Relaxed structures: TiAgCuAl

In TiAgCuAl, a fraction x of the Al atoms was replaced by Ga. Every composition used one cell of 16 atoms with 4 of these sites, and the atoms and the lattice relaxed.

Ti4Ag4Cu4Al3Ga (P-43m), relaxed in PBEsol (Quantum ESPRESSO):
{"group": "P-43m", "cell": {"a": 6.173}, "sites": [["Ag", "4e", 0.2494, 0.2494, 0.2494], ["Al", "3d", 0, 0, 0.5], ["Cu", "4e", 0.2492, 0.2492, 0.7508], ["Ga", "1b", 0.5, 0.5, 0.5], ["Ti", "1a", 0, 0, 0], ["Ti", "3c", 0, 0.5, 0.5]]}

Ti2Ag2Cu2AlGa (P-4m2), relaxed in r2SCAN (VASP):
{"group": "P-4m2", "cell": {"a": 4.293, "c": 6.496}, "sites": [["Ag", "2g", 0, 0.5, 0.7513], ["Al", "1b", 0.5, 0.5, 0], ["Cu", "2g", 0, 0.5, 0.2479], ["Ga", "1d", 0, 0, 0.5], ["Ti", "1a", 0, 0, 0], ["Ti", "1c", 0.5, 0.5, 0.5]]}

Ti2Ag2Cu2AlGa (P-4m2), relaxed in PBEsol (Quantum ESPRESSO):
{"group": "P-4m2", "cell": {"a": 4.265, "c": 6.452}, "sites": [["Ag", "2g", 0, 0.5, 0.751], ["Al", "1b", 0.5, 0.5, 0], ["Cu", "2g", 0, 0.5, 0.2487], ["Ga", "1d", 0, 0, 0.5], ["Ti", "1a", 0, 0, 0], ["Ti", "1c", 0.5, 0.5, 0.5]]}

Ti4Ag4Cu4AlGa3 (P-43m), relaxed in PBEsol (Quantum ESPRESSO):
{"group": "P-43m", "cell": {"a": 6.165}, "sites": [["Ag", "4e", 0.2493, 0.2493, 0.7507], ["Al", "1a", 0, 0, 0], ["Cu", "4e", 0.2492, 0.2492, 0.2492], ["Ga", "3c", 0, 0.5, 0.5], ["Ti", "1b", 0.5, 0.5, 0.5], ["Ti", "3d", 0, 0, 0.5]]}

TiAgCuGa (F-43m), relaxed in r2SCAN (VASP):
{"group": "F-43m", "cell": {"a": 6.205}, "sites": [["Ag", "4c", 0.25, 0.25, 0.25], ["Cu", "4d", 0.25, 0.25, 0.75], ["Ga", "4b", 0, 0, 0.5], ["Ti", "4a", 0, 0, 0]]}

TiAgCuGa (F-43m), relaxed in PBEsol (Quantum ESPRESSO):
{"group": "F-43m", "cell": {"a": 6.161}, "sites": [["Ag", "4c", 0.25, 0.25, 0.25], ["Cu", "4d", 0.25, 0.25, 0.75], ["Ga", "4b", 0, 0, 0.5], ["Ti", "4a", 0, 0, 0]]}
